Crystal record: RhCo3Pt2 (Amm2)

RhCo3Pt2 was derived from RhCo3Cu2 (Amm2; itself made from Co by substitution) by replacing Cu by Pt.

How was it computed?
We optimised the atoms and lattice with plane-wave r2SCAN in VASP, keeping the symmetry. For comparison we relaxed it with PBEsol (VASP) and the machine-learned potential MACE-MPA-0.

Computing times, on virtual CPUs of a shared Intel Xeon server
Method | k-points | One run
r2SCAN (VASP) | 9×10×10 | 5.9 min on 16 CPUs
PBEsol (VASP) | 9×10×10 | 3.3 min on 6 CPUs
MACE-MPA-0 | n/a | under 1 s on 1 CPU
One run is the wall time to compute the 6-atom cell from scratch, at fixed geometry with those k-points, plus any analysis of its bands, orbitals and charges, which differs between methods.

r2SCAN tends to overstate a metal's moments. The density of states is a broadened average over interpolated bands, and can be 20% or more from the value at the Fermi level itself. The spins were started parallel, and another order may lie lower.

Where are the atoms?
The crystal is orthorhombic (Amm2). Its primitive cell in JSON:
{"lattice_angstrom": [[4.2511, 0.0, 0.0], [0.0, 3.9693, 2.333], [0.0, -3.9693, 2.333]], "species": ["Co", "Co", "Co", "Pt", "Pt", "Rh"], "fractional": [[0.0, 0.329, 0.0062], [0.5, 0.3272, 0.3272], [0.0, 0.0062, 0.329], [0.5, 0.6725, 0.0134], [0.5, 0.0134, 0.6725], [0.0, 0.6517, 0.6517]]}

What does the calculation predict?
Property | Method and value
Formation energy (eV/atom) | r2SCAN gives −0.077, PBEsol gives −0.005, MACE-MPA-0 gives −0.014
Spin moment per atom (μB) | r2SCAN gives 1.30, PBEsol gives 1.21
Volume per atom (Å³) | r2SCAN gives 13.12, PBEsol gives 12.76, MACE-MPA-0 gives 13.29
Bulk modulus (GPa) | MACE-MPA-0 gives 221
Density of states at E_F (states/eV per atom) | r2SCAN gives 0.68, PBEsol gives 0.92

It has no band gap in r2SCAN.

What is known of its stability?
At 0 K, MACE-MPA-0 finds no imaginary vibration in a supercell of 48 atoms.